Relaxed structures from a DFT study of interstitial Ni in InP (F-43m)

They can include metastable forms and reference structures, such as a clean host or a free molecule. Learned potentials proposed many of the starting structures, and made any amorphous part.

A periodic cell (In27NiP27, charge +2, atomic moments summing to 1.5 μB), relaxed in r2SCAN+rVV10:
55
Lattice="-8.8286 0 8.8286 0 8.8286 8.8286 -8.8286 8.8286 0" pbc="T T T"
In -2.921 2.957 0.065
In -5.885 5.914 0.055
In -0.027 2.938 2.929
In -5.941 8.814 2.911
In -5.877 2.968 2.977
In -8.8 5.914 2.969
In -2.952 5.903 2.968
In -11.749 8.884 2.978
P -4.412 4.434 4.44
P -7.352 7.378 4.45
P -10.288 10.334 4.455
In -5.879 0.053 5.932
In -8.79 2.955 5.931
In -2.951 2.974 5.904
In -11.745 5.927 5.938
In -5.885 5.9 5.899
In -8.826 8.856 5.898
In -5.857 11.824 6.094
P -7.35 4.447 7.39
P -10.28 7.401 7.399
P -4.432 7.379 7.375
P -13.229 10.331 7.393
P -7.367 10.301 7.403
P -10.298 13.25 7.385
In -5.925 2.936 8.825
In -8.834 5.904 8.845
In -0.048 8.804 8.808
In -2.928 5.941 8.852
In -11.783 8.855 8.853
In -5.864 8.865 8.871
In -8.814 11.816 8.865
P -10.29 4.448 10.332
P -13.232 7.379 10.329
P -7.37 7.387 10.307
P -16.234 10.281 10.277
P -10.277 10.3 10.311
P -4.404 10.321 10.341
P -7.345 13.258 10.338
P -13.297 13.196 10.384
P -10.307 16.189 10.354
In -5.856 6.092 11.826
In -8.809 8.864 11.813
In -11.584 11.825 11.82
Ni -14.253 12.256 12.254
P -10.305 7.381 13.25
P -13.331 10.38 13.174
P -16.125 13.198 13.213
P -7.342 10.319 13.276
P -10.243 13.295 13.325
P -13.191 16.251 13.321
In -11.772 8.881 14.74
In -8.829 5.94 14.756
P -10.308 10.333 16.201
P -16.159 16.191 16.207
P -13.188 13.295 16.27

A periodic cell (In27NiP27, charge +4), relaxed in r2SCAN+rVV10:
55
Lattice="-8.8286 0 8.8286 0 8.8286 8.8286 -8.8286 8.8286 0" pbc="T T T"
In -0.067 0.065 0.048
In -8.796 5.879 2.92
In -5.903 8.804 2.926
In -2.97 5.898 2.958
P -4.427 4.388 4.407
P -7.355 7.327 4.407
P -10.308 10.292 4.419
In -11.58 5.919 5.774
In -5.898 11.544 5.819
In -8.803 2.93 5.889
In -2.981 2.942 5.886
In -5.883 5.894 5.882
In -0.038 5.914 5.931
In -8.845 8.812 5.859
In -2.918 8.804 5.901
P -7.349 4.394 7.343
P -13.252 10.259 7.338
P -10.305 13.196 7.338
P -10.3 7.343 7.375
P -4.404 7.324 7.351
P -7.377 10.241 7.367
In -5.898 2.922 8.793
In -11.792 2.989 8.805
In -8.828 5.867 8.811
In -2.926 5.873 8.794
In -11.812 8.831 8.832
In -5.87 8.81 8.82
In -8.852 11.766 8.825
In -5.969 14.764 8.85
P -13.203 13.174 10.24
P -10.321 4.424 10.289
P -13.252 7.318 10.286
P -7.394 7.352 10.27
P -16.174 10.305 10.317
P -10.301 10.256 10.274
P -4.446 10.301 10.282
P -7.361 13.196 10.281
P -10.312 16.139 10.308
In -5.843 5.885 11.559
In -8.832 2.975 11.743
In -2.927 8.842 11.706
In -8.855 8.835 11.779
In -11.764 11.751 11.753
In -5.907 11.777 11.785
P -10.297 7.32 13.235
P -13.187 10.203 13.192
P -7.366 10.265 13.229
P -10.243 13.175 13.189
P -16.11 13.282 13.33
P -13.348 16.072 13.32
Ni -14.219 14.141 14.264
In -5.954 8.833 14.75
P -13.358 13.296 16.105
P -10.328 10.319 16.177
P -16.268 16.225 16.238

A periodic cell (In27NiP27, charge +4, atomic moments summing to 1.4 μB), relaxed in r2SCAN+rVV10:
55
Lattice="-8.8286 0 8.8286 0 8.8286 8.8286 -8.8286 8.8286 0" pbc="T T T"
In -5.879 5.916 0.037
In -2.914 2.957 0.05
In -0.02 2.917 2.912
In -5.939 8.805 2.889
In -5.87 2.982 2.962
In -8.791 5.917 2.957
In -11.742 8.882 2.97
P -4.396 4.413 4.433
P -7.339 7.358 4.437
P -10.275 10.313 4.445
In -8.774 2.96 5.922
In -2.935 2.969 5.896
In -11.736 5.919 5.926
In -5.869 5.91 5.893
In -8.819 8.846 5.889
In -14.694 8.882 5.922
In -5.87 11.828 6.105
P -7.328 4.426 7.384
P -10.267 7.371 7.389
P -4.42 7.373 7.365
P -13.213 10.314 7.383
P -7.36 10.277 7.396
P -10.286 13.235 7.375
In -5.911 2.92 8.817
In -8.818 5.902 8.841
In -2.908 5.945 8.834
In -11.769 8.847 8.838
In -0.046 8.794 8.787
In -5.856 8.858 8.868
In -8.808 11.802 8.853
P -10.279 4.423 10.325
P -13.223 7.357 10.313
P -7.359 7.369 10.303
P -16.23 10.254 10.255
P -10.265 10.278 10.301
P -4.398 10.307 10.333
P -7.342 13.244 10.319
P -10.298 16.181 10.348
P -13.293 13.162 10.395
In -11.769 5.908 11.783
In -5.837 6.093 11.826
In -8.794 8.859 11.805
In -11.551 11.832 11.795
Ni -14.235 12.218 12.252
P -10.296 7.369 13.236
P -13.334 10.368 13.152
P -16.099 13.158 13.189
P -7.327 10.307 13.263
P -10.224 13.281 13.316
P -13.174 16.243 13.319
In -8.824 5.94 14.747
In -11.764 8.876 14.722
P -10.302 10.321 16.184
P -16.146 16.18 16.188
P -13.179 13.279 16.26

A periodic cell (In27NiP27), relaxed in r2SCAN+rVV10:
55
Lattice="-8.8286 0 8.8286 0 8.8286 8.8286 -8.8286 8.8286 0" pbc="T T T"
In -0.056 0.058 0.059
In -8.796 5.88 2.923
In -5.889 8.803 2.928
P -4.408 4.402 4.411
P -7.353 7.347 4.42
P -10.3 10.295 4.404
In -8.804 2.917 5.893
In -11.64 5.868 5.865
In -5.875 5.876 5.882
In -8.834 8.83 5.873
In -2.919 8.805 5.893
In -5.868 11.641 5.87
In -11.77 11.759 5.881
P -13.243 10.282 7.346
P -10.287 13.231 7.338
P -7.354 4.412 7.357
P -10.286 7.37 7.376
P -4.414 7.352 7.357
P -7.373 10.282 7.373
In -5.89 2.921 8.807
In -8.832 5.876 8.835
In -2.918 5.884 8.799
In -11.78 8.837 8.839
In -5.879 8.83 8.834
In -8.836 11.781 8.837
P -13.213 13.214 10.24
P -10.298 4.398 10.302
P -13.238 7.339 10.296
P -7.375 7.371 10.293
P -16.18 10.32 10.331
P -10.308 10.307 10.308
P -4.402 10.292 10.301
P -7.334 13.228 10.293
P -10.319 16.169 10.326
In -5.864 5.873 11.647
In -11.764 5.88 11.769
In -8.841 8.84 11.78
In -17.621 11.818 11.815
In -11.789 11.789 11.786
In -5.877 11.755 11.772
In -11.805 17.621 11.803
P -10.287 7.338 13.243
P -13.213 10.237 13.221
P -7.342 10.278 13.246
P -10.238 13.208 13.216
P -16.108 13.294 13.302
P -13.285 16.119 13.295
Ni -14.201 14.209 14.204
In -17.636 14.737 14.739
In -14.735 17.63 14.739
P -13.303 13.299 16.11
P -10.327 10.324 16.188
P -16.242 16.238 16.249
In -11.82 11.823 17.621
In -14.735 14.737 17.646

A periodic cell (In27NiP27, charge -2), relaxed in r2SCAN+rVV10:
55
Lattice="-8.8286 0 8.8286 0 8.8286 8.8286 -8.8286 8.8286 0" pbc="T T T"
In -5.861 5.861 0.041
In -8.813 5.972 2.848
In -5.819 2.947 2.907
In -8.836 11.754 2.98
P -10.385 10.262 4.319
P -4.394 4.473 4.394
P -7.34 7.426 4.365
In -2.897 2.967 5.82
In -5.864 5.978 5.849
In -8.857 8.912 5.817
In -5.908 0.129 5.906
In -8.827 3.012 5.862
In -11.679 5.909 5.855
In -0.042 5.862 5.87
In -5.895 11.695 5.913
P -7.327 4.48 7.32
P -10.266 7.404 7.327
P -4.373 7.412 7.337
P -13.207 10.377 7.338
P -7.354 10.247 7.371
P -10.309 13.242 7.353
In -5.856 3.016 8.807
In -8.83 5.92 8.807
In -2.854 5.971 8.812
In -11.755 8.868 8.784
In -8.782 11.808 8.792
In -5.818 8.887 8.874
In -3.009 11.734 8.851
P -16.167 10.348 10.236
P -13.179 13.303 10.242
P -10.281 4.415 10.268
P -13.216 7.39 10.266
P -7.349 7.387 10.269
P -10.278 10.326 10.284
P -7.337 13.241 10.317
P -10.291 16.303 10.287
P -4.315 10.211 10.426
In -11.732 5.916 11.726
In -5.905 5.861 11.679
In -14.693 8.9 11.712
In -11.747 11.836 11.748
In -8.795 8.857 11.763
In -12.016 17.179 12.117
P -10.275 7.38 13.226
P -13.207 10.335 13.214
P -7.353 10.371 13.216
P -16.159 13.234 13.239
P -10.241 13.306 13.176
P -13.901 15.578 13.878
In -11.717 8.893 14.703
Ni -15.137 14.245 15.139
P -16.107 16.136 16.111
P -10.246 10.343 16.181
P -13.212 13.251 16.155
In -17.591 17.587 17.597

A periodic cell (In27NiP27, charge -2, atomic moments summing to 1 μB), relaxed in r2SCAN+rVV10:
55
Lattice="-8.8286 0 8.8286 0 8.8286 8.8286 -8.8286 8.8286 0" pbc="T T T"
In -2.896 0.111 2.896
In -5.868 2.994 2.904
In -8.702 6.039 2.896
P -4.404 4.468 4.4
P -7.298 7.517 4.412
P -10.251 10.339 4.42
In -5.838 0.067 5.84
In -8.785 3.025 5.814
In -2.912 2.996 5.865
In -5.869 5.98 5.864
In -9.014 8.687 5.911
In -6.232 10.909 6.223
P -7.325 4.476 7.327
P -10.476 7.139 7.317
P -4.406 7.508 7.299
P -13.193 10.334 7.339
P -10.26 13.313 7.315
P -7.824 9.897 7.832
In -2.891 6.036 8.709
In -8.767 0.11 8.764
In -5.815 3.025 8.784
In -11.735 8.813 8.797
In -8.842 5.89 8.853
In -8.938 11.875 8.938
In -5.906 8.678 9.011
P -4.419 10.336 10.246
P -13.137 13.349 10.156
P -10.237 16.292 10.241
P -10.304 4.361 10.308
P -13.247 7.372 10.274
P -10.324 10.283 10.336
P -16.116 10.383 10.265
P -7.314 13.317 10.258
P -7.301 7.13 10.49
In -11.74 5.924 11.736
In -8.788 8.805 11.739
In -11.706 11.943 11.716
In -14.586 8.987 11.774
In -17.542 11.847 11.821
In -14.517 14.508 11.965
P -10.156 13.358 13.144
P -10.272 7.366 13.247
P -7.333 10.335 13.195
P -13.208 10.582 13.207
P -13.184 16.302 13.195
P -16.028 13.014 13.494
Ni -13.843 12.708 13.842
In -11.951 14.517 14.537
In -11.774 8.982 14.579
In -17.541 14.705 14.647
P -13.489 13.018 16.025
P -10.266 10.381 16.114
P -16.138 16.244 16.138
In -11.816 11.851 17.541
In -14.646 14.707 17.539

A periodic cell (In27NiP27, charge -1, atomic moments summing to 0.6 μB), relaxed in r2SCAN+rVV10:
55
Lattice="-8.8286 0 8.8286 0 8.8286 8.8286 -8.8286 8.8286 0" pbc="T T T"
In -0.043 0.052 0.057
In -8.796 5.885 2.918
In -5.89 8.805 2.918
P -4.409 4.405 4.416
P -7.357 7.355 4.415
P -10.3 10.306 4.397
In -8.809 2.923 5.886
In -11.647 5.863 5.869
In -5.884 5.885 5.878
In -8.84 8.834 5.874
In -2.924 8.81 5.888
In -5.863 11.637 5.877
In -11.764 11.758 5.883
P -13.243 10.282 7.343
P -10.291 13.234 7.345
P -7.356 4.412 7.357
P -10.291 7.366 7.371
P -4.415 7.353 7.358
P -7.38 10.278 7.373
In -5.885 2.921 8.807
In -8.84 5.877 8.834
In -2.918 5.889 8.805
In -11.781 8.828 8.836
In -5.877 8.839 8.835
In -8.834 11.775 8.838
P -13.211 13.215 10.244
P -10.294 4.396 10.31
P -13.243 7.334 10.29
P -7.37 7.364 10.289
P -16.181 10.329 10.326
P -10.308 10.297 10.303
P -4.396 10.29 10.309
P -7.34 13.229 10.291
P -10.316 16.177 10.317
In -5.864 5.87 11.658
In -11.768 5.88 11.765
In -8.836 8.834 11.776
In -17.601 11.823 11.833
In -11.778 11.778 11.781
In -5.878 11.762 11.769
In -11.798 17.608 11.818
P -10.29 7.34 13.242
P -13.216 10.236 13.21
P -7.342 10.28 13.245
P -10.239 13.213 13.207
P -16.108 13.307 13.319
P -13.298 16.122 13.298
Ni -14.198 14.21 14.214
In -17.641 14.737 14.741
In -14.735 17.627 14.741
P -13.302 13.29 16.118
P -10.323 10.322 16.188
P -16.242 16.233 16.241
In -11.819 11.822 17.623
In -14.735 14.728 17.64

A periodic cell (In27NiP27, charge +1, atomic moments summing to 0.8 μB), relaxed in r2SCAN+rVV10:
55
Lattice="-8.8286 0 8.8286 0 8.8286 8.8286 -8.8286 8.8286 0" pbc="T T T"
In -2.921 2.957 0.055
In -5.885 5.922 0.054
In -0.011 2.936 2.945
In -5.921 8.832 2.931
In -5.877 2.969 2.975
In -8.8 5.922 2.97
In -2.944 5.903 2.966
In -11.75 8.876 2.978
P -4.41 4.436 4.441
P -7.348 7.383 4.45
P -10.288 10.329 4.455
In -8.8 2.956 5.931
In -2.942 2.977 5.91
In -11.751 5.917 5.932
In -5.887 5.901 5.905
In -14.705 8.877 5.932
In -8.825 8.853 5.906
In -5.89 11.844 6.078
P -7.346 4.436 7.392
P -10.28 7.39 7.4
P -4.429 7.387 7.369
P -13.226 10.329 7.392
P -7.363 10.3 7.41
P -10.299 13.269 7.385
In -5.91 2.935 8.841
In -0.046 8.812 8.81
In -8.826 5.9 8.853
In -2.96 5.939 8.861
In -11.776 8.852 8.855
In -5.868 8.856 8.87
In -8.823 11.814 8.857
P -10.287 4.438 10.334
P -13.231 7.383 10.333
P -7.358 7.379 10.319
P -16.228 10.279 10.282
P -10.271 10.299 10.315
P -4.404 10.319 10.339
P -7.348 13.261 10.334
P -10.309 16.191 10.345
P -13.273 13.195 10.371
In -5.855 6.052 11.829
In -8.808 8.856 11.808
In -11.601 11.841 11.791
Ni -14.236 12.262 12.272
P -13.314 10.393 13.193
P -16.14 13.199 13.238
P -10.31 7.39 13.252
P -7.343 10.319 13.276
P -10.241 13.295 13.312
P -13.197 16.245 13.315
In -8.823 5.941 14.728
In -11.8 8.886 14.712
P -10.317 10.323 16.193
P -16.166 16.193 16.203
P -13.199 13.295 16.27

A periodic cell (In27NiP27, charge +3, atomic moments summing to 0.8 μB), relaxed in r2SCAN+rVV10:
55
Lattice="-8.8286 0 8.8286 0 8.8286 8.8286 -8.8286 8.8286 0" pbc="T T T"
In -2.92 2.96 0.066
In -5.886 5.918 0.057
In -0.028 2.939 2.925
In -5.946 8.812 2.907
In -2.919 0.06 2.975
In -5.877 2.971 2.977
In -8.798 5.917 2.968
In -2.954 5.904 2.969
P -4.414 4.431 4.439
P -7.355 7.374 4.451
P -10.286 10.331 4.454
In -5.88 0.06 5.935
In -8.788 2.958 5.932
In -2.952 2.977 5.901
In -11.742 5.932 5.941
In -5.887 5.903 5.898
In -8.826 8.861 5.898
In -5.858 11.839 6.102
P -7.351 4.444 7.391
P -10.277 7.4 7.402
P -4.435 7.376 7.373
P -13.229 10.33 7.395
P -7.365 10.298 7.403
P -10.299 13.241 7.384
In -5.929 2.938 8.824
In -8.831 5.909 8.848
In -2.929 5.947 8.848
In -0.053 8.806 8.801
In -11.784 8.86 8.852
In -5.862 8.87 8.873
In -8.814 11.82 8.867
P -10.289 4.446 10.332
P -13.229 7.375 10.328
P -7.367 7.383 10.311
P -16.238 10.271 10.274
P -10.279 10.295 10.313
P -4.404 10.318 10.342
P -7.345 13.254 10.337
P -13.306 13.182 10.396
P -10.309 16.182 10.354
In -5.849 6.102 11.832
In -8.807 8.868 11.815
In -11.577 11.837 11.82
Ni -14.25 12.248 12.256
P -10.307 7.378 13.247
P -13.341 10.377 13.164
P -16.113 13.183 13.202
P -7.341 10.316 13.276
P -10.238 13.296 13.329
P -13.187 16.252 13.326
In -11.778 8.885 14.735
In -8.833 5.946 14.754
P -10.313 10.329 16.197
P -16.158 16.182 16.203
P -13.182 13.296 16.274

A periodic cell (In27NiP27, charge +2, atomic moments summing to 1.5 μB), relaxed in r2SCAN+rVV10:
55
Lattice="-8.8286 0 8.8286 0 8.8286 8.8286 -8.8286 8.8286 0" pbc="T T T"
In -8.819 5.895 2.938
In -5.897 2.977 2.955
In -11.767 8.831 3.083
P -4.384 4.389 4.403
P -7.359 7.355 4.399
P -10.263 10.3 4.437
In -5.906 5.854 5.845
In -8.794 2.982 5.852
In -11.761 5.882 5.888
In -0.009 5.868 5.872
In -14.705 8.826 5.885
In -8.823 8.801 5.898
In -11.774 11.75 5.893
In -5.891 11.753 5.867
P -4.422 7.341 7.336
P -7.359 10.29 7.338
P -10.29 13.214 7.342
P -7.351 4.394 7.37
P -10.298 7.335 7.355
P -13.235 10.272 7.352
In -11.748 3.081 8.83
In -2.987 5.803 8.773
In -14.696 5.884 8.827
In -8.823 5.89 8.818
In -17.5 8.831 8.826
In -11.766 8.813 8.821
In -5.949 8.792 8.792
In -8.839 11.741 8.814
In -14.697 11.751 8.811
Ni -2.656 9.144 9.103
P -4.369 10.217 10.238
P -10.384 16.221 10.198
P -10.262 4.421 10.328
P -13.231 7.339 10.292
P -7.36 7.334 10.302
P -16.148 10.302 10.329
P -10.301 10.277 10.287
P -13.248 13.213 10.297
P -7.365 13.229 10.262
In -8.839 8.817 11.75
In -11.772 11.744 11.746
In -11.767 5.894 11.767
In -5.889 5.867 11.751
In -14.685 8.806 11.769
In -17.636 11.768 11.783
P -10.285 7.338 13.233
P -13.243 10.292 13.233
P -7.354 10.265 13.228
P -16.174 13.239 13.244
P -10.321 13.23 13.219
P -13.261 16.143 13.25
In -11.787 8.8 14.65
P -10.333 10.228 16.217
P -13.258 13.231 16.157
P -16.166 16.143 16.157

A periodic cell (In27NiP27, charge +1, atomic moments summing to 0.8 μB), relaxed in r2SCAN+rVV10:
55
Lattice="-8.8286 0 8.8286 0 8.8286 8.8286 -8.8286 8.8286 0" pbc="T T T"
In -0.055 2.935 2.925
In -8.827 5.922 2.913
In -2.986 5.861 2.914
P -4.43 4.333 4.354
P -10.337 10.273 4.384
P -7.323 7.397 4.473
Ni -5.376 8.277 5.348
In -5.924 5.69 5.843
In -2.973 2.902 5.864
In -8.879 8.857 5.896
In -5.94 11.756 5.88
In -8.829 14.665 5.854
P -10.331 7.33 7.313
P -4.524 7.394 7.256
P -13.282 10.265 7.324
P -10.353 13.239 7.314
P -7.419 4.362 7.355
P -7.44 10.339 7.374
In -5.906 2.915 8.796
In -8.879 5.88 8.802
In -2.98 5.908 8.768
In -11.796 8.805 8.773
In -5.963 8.849 8.803
In -0.02 8.794 8.786
In -8.908 11.814 8.845
In -2.99 11.76 8.805
In -5.918 14.674 8.766
P -13.253 7.298 10.223
P -10.337 4.391 10.265
P -7.378 7.32 10.254
P -16.246 10.298 10.257
P -10.341 10.255 10.277
P -4.449 10.27 10.259
P -13.278 13.232 10.255
P -7.379 13.246 10.29
P -10.336 16.185 10.267
In -14.706 8.833 11.581
In -5.917 5.869 11.739
In -8.834 8.8 11.717
In -2.988 8.818 11.744
In -5.933 11.725 11.72
In -11.782 11.764 11.713
P -10.273 7.287 13.176
P -7.393 10.266 13.206
P -16.203 13.202 13.2
P -10.319 13.237 13.211
P -13.277 16.162 13.207
P -13.302 10.232 13.259
In -11.621 8.824 14.629
In -5.92 8.803 14.674
In -8.862 11.747 14.661
In -11.808 14.702 14.674
P -13.264 13.211 16.14
P -16.214 16.153 16.146
P -10.313 10.293 16.18

A periodic cell (In64NiP64, charge +2, atomic moments summing to 1.5 μB), relaxed in r2SCAN+rVV10:
129
Lattice="-11.7714 0 11.7714 0 11.7714 11.7714 -11.7714 11.7714 0" pbc="T T T"
In -5.868 5.888 0.043
In -8.829 8.847 0.042
In -5.886 2.942 2.943
In -0.046 2.902 2.897
In -2.951 5.873 2.937
In -8.845 11.764 2.935
In -8.827 5.888 2.952
In -5.887 8.832 2.955
P -4.42 4.412 4.411
P -7.358 7.359 4.415
P -10.305 10.295 4.409
P -13.265 13.224 4.405
In -0.046 5.846 5.839
In -8.877 14.674 5.836
In -5.868 0.043 5.888
In -2.951 2.939 5.871
In -8.826 2.953 5.888
In -11.762 5.888 5.887
In -5.893 5.883 5.88
In -14.673 8.847 5.886
In -8.835 8.824 5.879
In -2.958 8.822 5.881
In -11.779 11.764 5.869
In -5.899 11.764 5.882
P -7.365 10.296 7.349
P -7.357 4.417 7.357
P -10.3 7.359 7.357
P -4.424 7.355 7.35
P -13.231 10.312 7.37
P -10.312 13.233 7.35
P -16.174 13.259 7.371
P -13.257 16.18 7.353
In -8.826 0.044 8.847
In -5.886 2.957 8.828
In -14.671 5.888 8.847
In -8.834 5.883 8.822
In -2.957 5.887 8.816
In -17.648 8.837 8.838
In -11.76 8.832 8.827
In -5.897 8.823 8.817
In -14.711 11.776 8.833
In -8.832 11.764 8.815
In -2.953 11.768 8.823
In -11.788 14.702 8.806
In -8.823 17.673 9.007
P -10.304 4.412 10.294
P -13.228 7.373 10.311
P -7.364 7.355 10.29
P -16.18 10.306 10.305
P -10.296 10.308 10.3
P -4.424 10.293 10.289
P -13.242 13.249 10.302
P -19.115 13.259 10.312
P -7.372 13.256 10.281
P -16.184 16.193 10.301
P -10.331 16.158 10.318
P -13.233 19.119 10.28
In -8.844 2.939 11.764
In -11.777 5.872 11.763
In -5.897 5.887 11.757
In -14.71 8.835 11.775
In -8.832 8.822 11.756
In -2.952 8.827 11.762
In -17.653 11.776 11.774
In -11.772 11.773 11.766
In -5.889 11.768 11.76
In -0.016 11.757 11.756
In -14.718 14.718 11.767
In -8.821 14.709 11.789
In -2.96 14.699 11.754
In -11.781 17.668 11.788
P -13.267 4.407 13.219
P -10.311 7.358 13.228
P -13.242 10.31 13.244
P -7.372 10.287 13.249
P -22.082 13.224 13.221
P -16.182 13.248 13.243
P -10.309 13.245 13.242
P -4.428 13.235 13.235
P -19.132 16.179 13.228
P -13.244 16.18 13.241
P -7.359 16.187 13.249
P -10.3 19.125 13.249
P -13.252 22.058 13.235
P -16.175 7.373 13.257
P -19.116 10.312 13.255
P -16.206 19.119 13.253
In -8.873 5.846 14.668
In -11.788 8.813 14.697
In -5.871 8.853 14.726
In -14.719 11.773 14.714
In -8.821 11.793 14.705
In -2.958 11.757 14.7
In -17.678 14.701 14.697
In -11.766 14.724 14.72
In -14.697 17.668 14.704
In -11.774 20.599 14.712
P -22.115 16.149 16.141
P -13.258 7.358 16.175
P -16.185 10.307 16.189
P -10.33 10.321 16.155
P -19.135 13.232 16.173
P -13.243 13.244 16.177
P -7.36 13.248 16.188
P -16.167 16.158 16.154
P -10.297 16.188 16.188
P -19.198 19.062 16.235
P -13.238 19.125 16.187
P -16.191 22.068 16.214
In -8.82 9.011 17.669
In -11.779 11.792 17.664
In -14.696 14.708 17.664
In -17.477 17.671 17.664
Ni -20.156 18.105 18.098
P -13.235 10.286 19.114
P -10.298 13.248 19.126
P -16.206 13.258 19.115
P -19.202 16.243 19.054
P -13.237 16.187 19.126
P -22.022 19.061 19.057
P -16.135 19.162 19.162
P -19.096 22.122 19.163
In -17.646 14.737 20.614
In -11.772 14.713 20.599
In -23.528 20.623 20.616
P -13.251 13.235 22.057
P -16.191 16.215 22.067
P -19.096 19.162 22.122
P -22.044 22.069 22.068

A periodic cell (In64NiP64), relaxed in r2SCAN+rVV10:
129
Lattice="-11.7714 0 11.7714 0 11.7714 11.7714 -11.7714 11.7714 0" pbc="T T T"
In -0.035 0.041 0.035
In -2.967 2.974 0.013
In -8.852 8.856 0.007
In -8.834 5.896 2.944
In -11.774 8.844 2.942
In -5.892 8.838 2.944
In -8.84 11.78 2.944
In -2.966 0.02 2.965
In -5.9 2.96 2.952
In -0.013 2.973 2.966
In -2.955 5.907 2.953
P -4.422 4.427 4.421
P -7.363 7.366 4.418
P -10.306 10.31 4.421
P -13.253 13.258 4.428
In -8.833 2.946 5.893
In -2.953 2.96 5.898
In -11.768 5.891 5.887
In -5.893 5.897 5.893
In -14.69 8.833 5.869
In -8.833 8.838 5.889
In -2.944 8.838 5.893
In -11.778 11.783 5.89
In -5.887 11.774 5.888
In -8.831 14.697 5.87
P -7.363 4.42 7.363
P -10.304 7.364 7.362
P -4.418 7.366 7.363
P -13.246 10.308 7.36
P -7.362 10.308 7.362
P -16.203 13.239 7.359
P -10.305 13.251 7.361
P -13.235 16.209 7.359
In -11.775 2.947 8.84
In -5.893 2.946 8.832
In -14.692 5.875 8.83
In -8.834 5.892 8.833
In -2.944 5.897 8.833
In -17.543 8.823 8.813
In -11.775 8.837 8.832
In -5.89 8.838 8.833
In -14.717 11.785 8.827
In -8.833 11.781 8.832
In -2.943 11.78 8.84
In -11.782 14.722 8.828
In -5.871 14.698 8.831
In -8.817 17.548 8.815
In -8.851 0.01 8.852
In -0.006 8.856 8.852
P -10.307 4.423 10.307
P -13.247 7.365 10.304
P -7.362 7.365 10.303
P -16.179 10.32 10.315
P -10.304 10.307 10.303
P -4.421 10.31 10.306
P -13.245 13.248 10.301
P -19.138 13.252 10.307
P -7.362 13.251 10.304
P -16.187 16.189 10.297
P -10.316 16.183 10.316
P -13.25 19.141 10.306
In -8.839 2.947 11.775
In -11.779 5.895 11.778
In -5.887 5.891 11.766
In -14.718 8.833 11.781
In -8.833 8.837 11.774
In -2.942 8.844 11.774
In -17.674 11.783 11.779
In -11.775 11.779 11.773
In -5.891 11.783 11.777
In -14.717 14.721 11.772
In -8.829 14.722 11.781
In -11.779 17.679 11.779
P -16.205 7.364 13.234
P -10.304 7.365 13.246
P -13.245 10.306 13.245
P -7.361 10.308 13.246
P -16.186 13.246 13.243
P -10.302 13.248 13.245
P -19.124 16.181 13.233
P -13.243 16.19 13.244
P -7.361 16.209 13.234
P -16.176 19.127 13.232
P -10.306 19.141 13.25
P -13.255 4.434 13.255
P -19.138 10.31 13.25
P -22.085 13.27 13.267
P -4.429 13.259 13.253
P -13.266 22.089 13.266
In -8.829 5.876 14.691
In -11.781 8.833 14.717
In -5.87 8.833 14.689
In -14.717 11.776 14.717
In -8.828 11.786 14.716
In -17.655 14.722 14.717
In -11.772 14.721 14.717
In -14.718 17.66 14.717
P -19.106 19.111 16.136
P -13.234 7.364 16.205
P -16.187 10.302 16.188
P -10.315 10.32 16.179
P -19.125 13.238 16.178
P -13.243 13.246 16.187
P -7.359 13.239 16.203
P -22.062 16.206 16.201
P -16.192 16.196 16.193
P -10.297 16.189 16.188
P -13.232 19.127 16.176
P -16.198 22.064 16.198
In -8.813 8.824 17.543
In -11.779 11.783 17.675
In -14.718 14.722 17.656
In -23.498 17.698 17.69
In -17.669 17.673 17.668
In -17.685 23.506 17.684
P -13.249 10.31 19.139
P -16.178 13.238 19.126
P -10.306 13.252 19.139
P -19.108 16.141 19.107
P -13.233 16.18 19.125
P -16.136 19.111 19.106
P -22.02 19.189 19.186
P -19.18 22.034 19.18
Ni -20.091 20.103 20.09
P -19.188 19.191 22.018
P -13.267 13.271 22.086
P -16.202 16.206 22.063
P -22.11 22.114 22.111
In -17.694 17.7 23.496
